Relaxed structures: YSc4GaN6

In YSc4GaN6, a fraction x of the Y atoms was replaced by In. Every composition used one cell of 24 atoms with 2 of these sites, and the atoms and the lattice relaxed.

YInSc8Ga2N12 (C2/m), relaxed in PBEsol:
{"group": "C2/m", "cell": {"a": 8.976, "b": 8.97, "c": 7.116, "beta": 108.38}, "sites": [["Ga", "4e", 0.25, 0.25, 0], ["In", "2a", 0, 0, 0], ["N", "4g", 0, 0.2467, 0], ["N", "4i", 0.0854, 0.5, 0.3432], ["N", "4i", 0.0876, 0, 0.3493], ["N", "4i", 0.2465, 0, 0], ["N", "8j", 0.168, 0.2502, 0.6718], ["Sc", "4i", 0.165, 0, 0.6676], ["Sc", "4i", 0.1682, 0.5, 0.6659], ["Sc", "8j", 0.0834, 0.2481, 0.3335], ["Y", "2b", 0, 0.5, 0]]}

InSc4GaN6 (Cmmm), relaxed in r2SCAN:
{"group": "Cmmm", "cell": {"a": 4.497, "b": 13.452, "c": 4.493}, "sites": [["Ga", "2c", 0, 0.5, 0.5], ["In", "2a", 0, 0, 0], ["N", "2b", 0, 0.5, 0], ["N", "2d", 0, 0, 0.5], ["N", "4i", 0, 0.1718, 0], ["N", "4j", 0, 0.3379, 0.5], ["Sc", "4i", 0, 0.3348, 0], ["Sc", "4j", 0, 0.1646, 0.5]]}

InSc4GaN6 (Cmmm), relaxed in PBEsol:
{"group": "Cmmm", "cell": {"a": 4.471, "b": 13.409, "c": 4.468}, "sites": [["Ga", "2c", 0, 0.5, 0.5], ["In", "2a", 0, 0, 0], ["N", "2b", 0, 0.5, 0], ["N", "2d", 0, 0, 0.5], ["N", "4i", 0, 0.1724, 0], ["N", "4j", 0, 0.3369, 0.5], ["Sc", "4i", 0, 0.3345, 0], ["Sc", "4j", 0, 0.165, 0.5]]}
